Relaxed structures: Al2SbBi

In Al2SbBi, one Sb atom in 7 was replaced by Se, Sn or Te. All runs used one cell of 28 atoms, in which the atoms and the lattice relaxed.

Al2SbBi (R3m), relaxed in LDA (GPAW):
{"group": "R3m", "cell": {"a": 4.376, "c": 21.451}, "sites": [["Al", "3a", 0, 0, 0.5019], ["Al", "3a", 0, 0, 0.9981], ["Bi", "3a", 0, 0, 0.1247], ["Sb", "3a", 0, 0, 0.6252]]}

Se substituting for Sb in Al2SbBi (R3m), 1 in 7, relaxed in LDA (GPAW):
{"group": "R3", "cell": {"a": 11.571, "c": 21.351}, "sites": [["Al", "3a", 0, 0, 0.3513], ["Al", "3a", 0, 0, 0.8592], ["Al", "9b", 0.0467, 0.8084, 0.0214], ["Al", "9b", 0.0497, 0.8125, 0.5252], ["Al", "9b", 0.1412, 0.4288, 0.3566], ["Al", "9b", 0.1459, 0.433, 0.8604], ["Bi", "3a", 0, 0, 0.7328], ["Bi", "9b", 0.0477, 0.811, 0.3975], ["Bi", "9b", 0.1447, 0.432, 0.7334], ["Sb", "9b", 0.0482, 0.8081, 0.8978], ["Sb", "9b", 0.1436, 0.4265, 0.2328], ["Se", "3a", 0, 0, 0.2317]]}

Sn substituting for Sb in Al2SbBi (R3m), 1 in 7, relaxed in LDA (GPAW):
{"group": "R3", "cell": {"a": 11.546, "c": 21.591}, "sites": [["Al", "3a", 0, 0, 0.0763], ["Al", "3a", 0, 0, 0.5693], ["Al", "9b", 0.0474, 0.2351, 0.2354], ["Al", "9b", 0.0491, 0.2388, 0.7417], ["Al", "9b", 0.1412, 0.7131, 0.5691], ["Al", "9b", 0.1436, 0.7144, 0.0739], ["Bi", "3a", 0, 0, 0.6956], ["Bi", "9b", 0.0482, 0.2401, 0.3618], ["Bi", "9b", 0.1431, 0.7137, 0.6949], ["Sb", "9b", 0.0462, 0.2378, 0.864], ["Sb", "9b", 0.1438, 0.7148, 0.1964], ["Sn", "3a", 0, 0, 0.1969]]}

Te substituting for Sb in Al2SbBi (R3m), 1 in 7, relaxed in LDA (GPAW):
{"group": "R3", "cell": {"a": 11.629, "c": 21.495}, "sites": [["Al", "3a", 0, 0, 0.0698], ["Al", "3a", 0, 0, 0.5693], ["Al", "9b", 0.0458, 0.2368, 0.7396], ["Al", "9b", 0.0491, 0.246, 0.2372], ["Al", "9b", 0.1425, 0.7147, 0.0735], ["Al", "9b", 0.1438, 0.7149, 0.5698], ["Bi", "3a", 0, 0, 0.6958], ["Bi", "9b", 0.0475, 0.2367, 0.3634], ["Bi", "9b", 0.1423, 0.7156, 0.6967], ["Sb", "9b", 0.0482, 0.2372, 0.8628], ["Sb", "9b", 0.1419, 0.7127, 0.1965], ["Te", "3a", 0, 0, 0.1966]]}
